Relaxed structures: RbMoTeO6

In RbMoTeO6, every Te atom was replaced by S or Se. Each began in the structure of RbMoTeO6, and the atoms and the lattice relaxed within its symmetry.

RbMoTeO6 (P312), relaxed in PBEsol+U (VASP):
{"group": "P312", "cell": {"a": 5.352, "c": 6.153}, "sites": [["Mo", "1d", "1/3", "2/3", 0.5], ["O", "6l", 0.0069, 0.4118, 0.6833], ["Rb", "1a", 0, 0, 0], ["Te", "1f", "2/3", "1/3", 0.5]]}

RbMoTeO6 (P312), relaxed in r2SCAN-L (VASP):
{"group": "P312", "cell": {"a": 5.354, "c": 6.092}, "sites": [["Mo", "1d", "1/3", "2/3", 0.5], ["O", "6l", 0.0051, 0.4142, 0.6856], ["Rb", "1a", 0, 0, 0], ["Te", "1f", "2/3", "1/3", 0.5]]}

RbMoSO6 (P312), spin-polarized, relaxed in PBEsol (our DFT code) (doubtful):
{"group": "P312", "cell": {"a": 4.944, "c": 6.204}, "sites": [["Mo", "1d", "1/3", "2/3", 0.5], ["O", "6l", 0.4135, 0.0359, 0.6622], ["Rb", "1a", 0, 0, 0], ["S", "1f", "2/3", "1/3", 0.5]]}

RbMoSO6 (P312), spin-polarized, relaxed in PBEsol+U (VASP):
{"group": "P312", "cell": {"a": 4.956, "c": 6.184}, "sites": [["Mo", "1d", "1/3", "2/3", 0.5], ["O", "6l", 0.4131, 0.0422, 0.6609], ["Rb", "1a", 0, 0, 0], ["S", "1f", "2/3", "1/3", 0.5]]}

RbMoSO6 (P312), spin-polarized, relaxed in r2SCAN-L (VASP):
{"group": "P312", "cell": {"a": 4.973, "c": 6.177}, "sites": [["Mo", "1d", "1/3", "2/3", 0.5], ["O", "6l", 0.4134, 0.0397, 0.6623], ["Rb", "1a", 0, 0, 0], ["S", "1f", "2/3", "1/3", 0.5]]}

RbMoSeO6 (P312), relaxed in PBEsol (our DFT code):
{"group": "P312", "cell": {"a": 5.139, "c": 6.208}, "sites": [["Mo", "1d", "1/3", "2/3", 0.5], ["O", "6l", 0.4106, 0.0076, 0.6762], ["Rb", "1a", 0, 0, 0], ["Se", "1f", "2/3", "1/3", 0.5]]}

RbMoSeO6 (P312), relaxed in PBEsol+U (VASP):
{"group": "P312", "cell": {"a": 5.154, "c": 6.208}, "sites": [["Mo", "1d", "1/3", "2/3", 0.5], ["O", "6l", 0.4076, 0.0076, 0.6763], ["Rb", "1a", 0, 0, 0], ["Se", "1f", "2/3", "1/3", 0.5]]}

RbMoSeO6 (P312), relaxed in r2SCAN-L (VASP):
{"group": "P312", "cell": {"a": 5.17, "c": 6.172}, "sites": [["Mo", "1d", "1/3", "2/3", 0.5], ["O", "6l", 0.4103, 0.0071, 0.6784], ["Rb", "1a", 0, 0, 0], ["Se", "1f", "2/3", "1/3", 0.5]]}

RbMoSeO6 (P312), held on the lattice of RbMoTeO6, relaxed in r2SCAN (our DFT code):
{"group": "P312", "cell": {"a": 5.33, "c": 6.179}, "sites": [["Mo", "1d", "1/3", "2/3", 0.5], ["O", "6l", 0.4206, 0.0056, 0.6765], ["Rb", "1a", 0, 0, 0], ["Se", "1f", "2/3", "1/3", 0.5]]}

RbMoSeO6 (P312), held on the lattice of RbMoTeO6, relaxed in PBEsol (our DFT code):
{"group": "P312", "cell": {"a": 5.344, "c": 6.151}, "sites": [["Mo", "1d", "1/3", "2/3", 0.5], ["O", "6l", 0.4193, 0.0026, 0.678], ["Rb", "1a", 0, 0, 0], ["Se", "1f", "2/3", "1/3", 0.5]]}

RbMoSeO6 (P312), held on the lattice of RbMoTeO6, relaxed in PBEsol+U (VASP):
{"group": "P312", "cell": {"a": 5.352, "c": 6.154}, "sites": [["Mo", "1d", "1/3", "2/3", 0.5], ["O", "6l", 0.4159, 0.003, 0.6779], ["Rb", "1a", 0, 0, 0], ["Se", "1f", "2/3", "1/3", 0.5]]}

RbMoSeO6 (P312), held on the lattice of RbMoTeO6, relaxed in r2SCAN-L (VASP):
{"group": "P312", "cell": {"a": 5.354, "c": 6.091}, "sites": [["Mo", "1d", "1/3", "2/3", 0.5], ["O", "6l", 0.418, 0.0025, 0.6811], ["Rb", "1a", 0, 0, 0], ["Se", "1f", "2/3", "1/3", 0.5]]}
